Crystal record: TaRuO4 (P21/c)

TaRuO4 was derived from TaIrO4 (P21/c; itself made from IrO2 by substitution) by replacing Ir by Ru.

How was it computed?
VASP relaxed the cell in PBE, with PBE PAW potentials (O, Ru_pv, Ta_pv), a 520 eV cutoff, Gaussian smearing of 0.1 eV. A copy was also relaxed with the machine-learned potential MACE-MPA-0.

Computing times, on virtual CPUs of a shared server
Method | k-points | One run
PBE (VASP) | 7×7×7 | 2.9 min on 6 CPUs
MACE-MPA-0 | n/a | under 1 s on 1 CPU
One run is the wall time to compute the 12-atom cell from scratch, at fixed geometry with those k-points, plus any analysis of its bands, orbitals and charges, which differs between methods.

A machine-learned potential finds that this structure, once disturbed, distorts and gains at least 28 meV per atom. The density of states is a broadened average over interpolated bands, and can be 20% or more from the value at the Fermi level itself. The orbitals' densities at the program's own Fermi level add up to more than the PBE density of states. Two such values in three are over 10% too low, and some by half. PBE often misses the gap of magnetic compounds like this one. The spins were started parallel, and another order may lie lower.

Where are the atoms?
The crystal is monoclinic (P21/c). Its primitive cell in fractional coordinates:
a, b, c = 4.992, 4.996, 5.02 Å; α, β, γ = 90°, 89.02°, 90°
O 0.1495 0.8463 0.3423
O 0.8505 0.3463 0.1577
O 0.3413 0.1584 0.8475
O 0.6587 0.6584 0.6525
O 0.8505 0.1537 0.6577
O 0.1495 0.6537 0.8423
O 0.6587 0.8416 0.1525
O 0.3413 0.3416 0.3475
Ta 0 0.5 0.5
Ta 0 0 0
Ru 0.5 0.5 0
Ru 0.5 0 0.5

What is known of its stability?
At 0 K, MACE-MPA-0 finds it unstable, with imaginary vibration at the zone centre (down to 84i cm⁻¹).

What does the calculation predict?
Formation energy (eV/atom): PBE gives −1.798
Spin moment per atom (μB): PBE gives 0.16
Volume per atom (Å³): PBE gives 10.43, MACE-MPA-0 gives 10.56
Bulk modulus (GPa): MACE-MPA-0 gives 250
Density of states within 0.4 eV of E_F (states/eV per atom): PBE gives 0.49

It has no band gap in PBE, and the states at the Fermi level are mainly Ru d.